Relaxed structures: ZnSiN2

In ZnSiN2, every Si atom was replaced by Ge or Sn. Each began in the structure of ZnSiN2, and the atoms and the lattice relaxed within its symmetry.

ZnSnN2 (P-6m2), unstable to distortion according to a learned potential, relaxed in PBE+D3(BJ):
{"group": "P-6m2", "cell": {"a": 3.452, "c": 5.774}, "sites": [["N", "1d", "1/3", "2/3", 0.5], ["N", "1e", "2/3", "1/3", 0], ["Sn", "1b", 0, 0, 0.5], ["Zn", "1a", 0, 0, 0]]}

ZnGeN2 (P-6m2), held on the lattice of ZnSiN2, relaxed in PBE+D3(BJ):
{"group": "P-6m2", "cell": {"a": 3.137, "c": 5.406}, "sites": [["Ge", "1b", 0, 0, 0.5], ["N", "1d", "1/3", "2/3", 0.5], ["N", "1e", "2/3", "1/3", 0], ["Zn", "1a", 0, 0, 0]]}
